Computed properties of ZrVIr2Si4 (Pm)

This crystal was built from ZrTiIr2Si4 (Pm; itself made from TiSi by substitution) by replacing Ti by V.

VASP relaxed the cell in PBE, with PBE PAW potentials (Si, V_sv, Zr_sv, Ir), a 500 eV cutoff, Gaussian smearing of 0.1 eV. That geometry also served for rSCAN (Quantum ESPRESSO). A copy was also relaxed with the machine-learned potential PET-OMAD-S.

Computing times, on virtual CPUs of a shared server
Method | k-points | One run
PBE (VASP) | 7×9×5 | not given
rSCAN (Quantum ESPRESSO) | 7×9×5 | 9.1 min on 8 CPUs
PET-OMAD-S | n/a | under 1 s on 1 CPU
One run is the wall time to compute the 8-atom cell from scratch, at fixed geometry with those k-points, plus any analysis of its bands, orbitals and charges, which differs between methods.

The density of states is a broadened average over interpolated bands, and can be 20% or more from the value at the Fermi level itself.

data_ZrVIr2Si4
_symmetry_space_group_name_H-M 'Pm'
_symmetry_Int_Tables_number 6
_cell_length_a 4.683
_cell_length_b 3.928
_cell_length_c 6.384
_cell_angle_alpha 90
_cell_angle_beta 92.36
_cell_angle_gamma 90
loop_
_atom_site_label
_atom_site_fract_x
_atom_site_fract_y
_atom_site_fract_z
Si1 0.8612 0.5 0.5208
Si2 0.1765 0 0.4492
Si3 0.3386 0 0.9783
Si4 0.6218 0.5 0.057
V1 0.6512 0 0.3185
Zr1 0.8539 0 0.8143
Ir1 0.3864 0.5 0.6749
Ir2 0.1104 0.5 0.1869

Property | PBE | PET-OMAD-S | rSCAN
Formation energy (eV/atom) | −0.447 | −0.495 | n/a
Volume per atom (Å³) | 14.67 | 14.22 | n/a
Bulk modulus (GPa) | n/a | 185 | n/a
Density of states at E_F (states/eV per atom) | 0.56 | n/a | 0.50

It has no band gap in PBE, and the states at the Fermi level are mainly V d and Ir d.

At 0 K, PET-OMAD-S finds no imaginary vibration in a supercell of 64 atoms.